Relaxed structures: CaMo6S8

In CaMo6S8, one S atom in 16 (next to 1 Ca and 3 Mo) was replaced by B, Cl or Se. All runs used one cell of 30 atoms, in which the atoms and the lattice relaxed.

B substituting for S (next to 1 Ca and 3 Mo) in CaMo6S8 (R-3), 1 in 16, relaxed in r2SCAN:
{"group": "R3", "cell": {"a": 9.307, "c": 22.459}, "sites": [["B", "3a", 0, 0, 0.6427], ["Ca", "3a", 0, 0, 0.5074], ["Ca", "3a", 0, 0, 0.9985], ["Mo", "9b", 0.0137, 0.1696, 0.7966], ["Mo", "9b", 0.0169, 0.1712, 0.2983], ["Mo", "9b", 0.1662, 0.6817, 0.3653], ["Mo", "9b", 0.1713, 0.1537, 0.2002], ["S", "3a", 0, 0, 0.1177], ["S", "3a", 0, 0, 0.3821], ["S", "3a", 0, 0, 0.8789], ["S", "9b", 0.0046, 0.3805, 0.873], ["S", "9b", 0.0067, 0.3779, 0.3732], ["S", "9b", 0.0446, 0.7046, 0.958], ["S", "9b", 0.0461, 0.7029, 0.4596]]}

B substituting for S (next to 1 Ca and 3 Mo) in CaMo6S8 (R-3), 1 in 16, relaxed in PBEsol:
{"group": "R3", "cell": {"a": 9.121, "c": 22.329}, "sites": [["B", "3a", 0, 0, 0.6403], ["Ca", "3a", 0, 0, 0.5076], ["Ca", "3a", 0, 0, 0.9987], ["Mo", "9b", 0.0158, 0.1749, 0.7979], ["Mo", "9b", 0.0185, 0.1758, 0.2993], ["Mo", "9b", 0.1657, 0.685, 0.3647], ["Mo", "9b", 0.1761, 0.1568, 0.1991], ["S", "3a", 0, 0, 0.1174], ["S", "3a", 0, 0, 0.3824], ["S", "3a", 0, 0, 0.8797], ["S", "9b", 0.0023, 0.3791, 0.8741], ["S", "9b", 0.0034, 0.3772, 0.3742], ["S", "9b", 0.0429, 0.7054, 0.9564], ["S", "9b", 0.0449, 0.7058, 0.4589]]}

Cl substituting for S (next to 1 Ca and 3 Mo) in CaMo6S8 (R-3), 1 in 16, relaxed in r2SCAN:
{"group": "R3", "cell": {"a": 9.242, "c": 22.788}, "sites": [["Ca", "3a", 0, 0, 0.0001], ["Ca", "3a", 0, 0, 0.5029], ["Cl", "3a", 0, 0, 0.3829], ["Mo", "9b", 0.0152, 0.8419, 0.2969], ["Mo", "9b", 0.0165, 0.8437, 0.7986], ["Mo", "9b", 0.1725, 0.0154, 0.7015], ["Mo", "9b", 0.1726, 0.015, 0.2012], ["S", "3a", 0, 0, 0.1199], ["S", "3a", 0, 0, 0.6204], ["S", "3a", 0, 0, 0.8799], ["S", "9b", 0.0063, 0.6281, 0.8744], ["S", "9b", 0.0063, 0.6286, 0.3737], ["S", "9b", 0.0445, 0.3391, 0.4591], ["S", "9b", 0.0448, 0.3405, 0.9592]]}

Cl substituting for S (next to 1 Ca and 3 Mo) in CaMo6S8 (R-3), 1 in 16, relaxed in PBEsol:
{"group": "R3", "cell": {"a": 9.064, "c": 22.587}, "sites": [["Ca", "3a", 0, 0, 0], ["Ca", "3a", 0, 0, 0.5025], ["Cl", "3a", 0, 0, 0.3825], ["Mo", "9b", 0.0166, 0.8388, 0.2985], ["Mo", "9b", 0.0181, 0.8405, 0.7998], ["Mo", "9b", 0.1728, 0.4894, 0.8668], ["Mo", "9b", 0.1734, 0.4892, 0.3669], ["S", "3a", 0, 0, 0.1194], ["S", "3a", 0, 0, 0.6197], ["S", "3a", 0, 0, 0.8805], ["S", "9b", 0.0032, 0.6263, 0.3746], ["S", "9b", 0.0038, 0.6272, 0.8755], ["S", "9b", 0.0431, 0.3364, 0.4583], ["S", "9b", 0.0432, 0.3377, 0.9581]]}

Se substituting for S (next to 1 Ca and 3 Mo) in CaMo6S8 (R-3), 1 in 16, relaxed in r2SCAN:
{"group": "R3", "cell": {"a": 9.247, "c": 22.912}, "sites": [["Ca", "3a", 0, 0, 0.5051], ["Ca", "3a", 0, 0, 0.9996], ["Mo", "9b", 0.0152, 0.8427, 0.7983], ["Mo", "9b", 0.0157, 0.8419, 0.2974], ["Mo", "9b", 0.1725, 0.0156, 0.2008], ["Mo", "9b", 0.1729, 0.0157, 0.7017], ["S", "3a", 0, 0, 0.1198], ["S", "3a", 0, 0, 0.6215], ["S", "3a", 0, 0, 0.8794], ["S", "9b", 0.0064, 0.6286, 0.8738], ["S", "9b", 0.007, 0.629, 0.3742], ["S", "9b", 0.0443, 0.3406, 0.9582], ["S", "9b", 0.0445, 0.3412, 0.459], ["Se", "3a", 0, 0, 0.3839]]}

Se substituting for S (next to 1 Ca and 3 Mo) in CaMo6S8 (R-3), 1 in 16, relaxed in PBEsol:
{"group": "R3", "cell": {"a": 9.053, "c": 22.731}, "sites": [["Ca", "3a", 0, 0, 0.0004], ["Ca", "3a", 0, 0, 0.4949], ["Mo", "9b", 0.0169, 0.1778, 0.8007], ["Mo", "9b", 0.0171, 0.1782, 0.3], ["Mo", "9b", 0.1711, 0.6836, 0.3676], ["Mo", "9b", 0.1722, 0.6833, 0.8668], ["S", "3a", 0, 0, 0.1199], ["S", "3a", 0, 0, 0.3793], ["S", "3a", 0, 0, 0.8809], ["S", "9b", 0.0055, 0.3754, 0.3762], ["S", "9b", 0.0056, 0.3755, 0.8756], ["S", "9b", 0.0421, 0.704, 0.4583], ["S", "9b", 0.0424, 0.7041, 0.958], ["Se", "3a", 0, 0, 0.6151]]}
